Relaxed structures: BaFeO3

Biaxial strain was applied to BaFeO3 in the (001) plane. Positive strain is tensile. The atoms and the rest of the lattice relaxed, so that the only stress is the imposed one.

BaFeO3 (Pm-3m), -1% biaxial strain in the (001) plane, spin-polarized, relaxed in PBEsol (Quantum ESPRESSO):
{"group": "P4/mmm", "cell": {"a": 3.852, "c": 3.924}, "sites": [["Ba", "1a", 0, 0, 0], ["Fe", "1d", 0.5, 0.5, 0.5], ["O", "1c", 0.5, 0.5, 0], ["O", "2e", 0, 0.5, 0.5]]}

BaFeO3 (Pm-3m), -0.5% biaxial strain in the (001) plane, spin-polarized, relaxed in PBEsol (Quantum ESPRESSO):
{"group": "P4/mmm", "cell": {"a": 3.871, "c": 3.907}, "sites": [["Ba", "1a", 0, 0, 0], ["Fe", "1d", 0.5, 0.5, 0.5], ["O", "1c", 0.5, 0.5, 0], ["O", "2e", 0, 0.5, 0.5]]}

BaFeO3 (Pm-3m), +0.5% biaxial strain in the (001) plane, spin-polarized, relaxed in PBEsol (Quantum ESPRESSO):
{"group": "P4/mmm", "cell": {"a": 3.91, "c": 3.875}, "sites": [["Ba", "1a", 0, 0, 0], ["Fe", "1d", 0.5, 0.5, 0.5], ["O", "1c", 0.5, 0.5, 0], ["O", "2e", 0, 0.5, 0.5]]}

BaFeO3 (Pm-3m), +1% biaxial strain in the (001) plane, spin-polarized, relaxed in PBEsol (Quantum ESPRESSO):
{"group": "P4/mmm", "cell": {"a": 3.929, "c": 3.86}, "sites": [["Ba", "1a", 0, 0, 0], ["Fe", "1d", 0.5, 0.5, 0.5], ["O", "1c", 0.5, 0.5, 0], ["O", "2e", 0, 0.5, 0.5]]}

BaFeO3 (Pm-3m), +1% biaxial strain in the (001) plane, other dimensions held, spin-polarized, relaxed in PBEsol (Quantum ESPRESSO):
{"group": "P4/mmm", "cell": {"a": 3.929, "c": 3.891}, "sites": [["Ba", "1a", 0, 0, 0], ["Fe", "1d", 0.5, 0.5, 0.5], ["O", "1c", 0.5, 0.5, 0], ["O", "2e", 0, 0.5, 0.5]]}
